Relaxed structures: BaCaTi2O6

In BaCaTi2O6, every Ca atom was replaced by Mg, Sr or Pb. Each began in the structure of BaCaTi2O6, and the atoms and the lattice relaxed within its symmetry.

BaMgTi2O6 (Pmm2), relaxed in PBE (VASP):
{"group": "Pmm2", "cell": {"a": 3.86, "b": 7.682, "c": 4.769}, "sites": [["Ba", "1d", 0.5, 0.5, 0.6149], ["Mg", "1c", 0.5, 0, 0.8624], ["O", "1a", 0, 0, 0.9844], ["O", "1b", 0, 0.5, 0.0308], ["O", "2g", 0, 0.2548, 0.4813], ["O", "2h", 0.5, 0.2413, 0.0152], ["Ti", "2g", 0, 0.2521, 0.1173]]}

BaSrTi2O6 (Pmm2), relaxed in PBE (VASP):
{"group": "Pmm2", "cell": {"a": 3.962, "b": 7.922, "c": 4.08}, "sites": [["Ba", "1d", 0.5, 0.5, 0.5843], ["O", "1a", 0, 0, 0.0515], ["O", "1b", 0, 0.5, 0.0647], ["O", "2g", 0, 0.2412, 0.5509], ["O", "2h", 0.5, 0.2436, 0.0593], ["Sr", "1c", 0.5, 0, 0.5992], ["Ti", "2g", 0, 0.2454, 0.0999]]}
